Computed properties of CaGeCO (R3m)

This crystal was built from PbGeCO (R3m; itself made from InP by substitution) by replacing Pb by Sn, then replacing Sn by Ca.

How was it computed?
VASP relaxed the cell in PBEsol, with PBE PAW potentials (C, O, Ca_sv, Ge_d), a 520 eV cutoff, Gaussian smearing of 0.1 eV. A copy was also relaxed with the machine-learned potential SevenNet-0.

Computing times, on virtual CPUs of a shared server
Method | k-points | One run
PBEsol (VASP) | 13×13×13 | 2.9 min on 1 CPU
SevenNet-0 | n/a | under 1 s on 1 CPU
One run is the wall time to compute the 4-atom cell from scratch, at fixed geometry with those k-points, plus any analysis of its bands, orbitals and charges, which differs between methods.

The cell's proportions changed by 26% as it relaxed. A machine-learned potential finds that this structure, once disturbed, distorts and gains at least 510 meV per atom. The density of states is a broadened average over interpolated bands, and can be 20% or more from the value at the Fermi level itself. The formation energy's elemental references include diamond-cubic C. The Fermi velocity is from interpolated bands, which at times puts it 10 to 20% too low.

Where are the atoms?
{"space_group": "R3m (No. 160, hexagonal axes)", "abc_angstrom": [3.555, 3.555, 18.201], "angles": [90, 90, 120], "sites": [["C", "3a", 0, 0, 0.8933], ["O", "3a", 0, 0, 0.3679], ["Ge", "3a", 0, 0, 0.9935], ["Ca", "3a", 0, 0, 0.4953]]}

What is known of its stability?
At 0 K, SevenNet-0 finds it unstable, with imaginary vibration at the zone centre (down to 168i cm⁻¹). In PBEsol it is unstable against its elements.

What does the calculation predict?
Property | PBEsol | SevenNet-0
Formation energy (eV/atom) | 0.029 | −0.138
Volume per atom (Å³) | 16.60 | 17.27
Density of states at E_F (states/eV per atom) | 1.10 | n/a
Mean Fermi velocity (10⁵ m/s) | 1.7 | n/a

It has no band gap in PBEsol.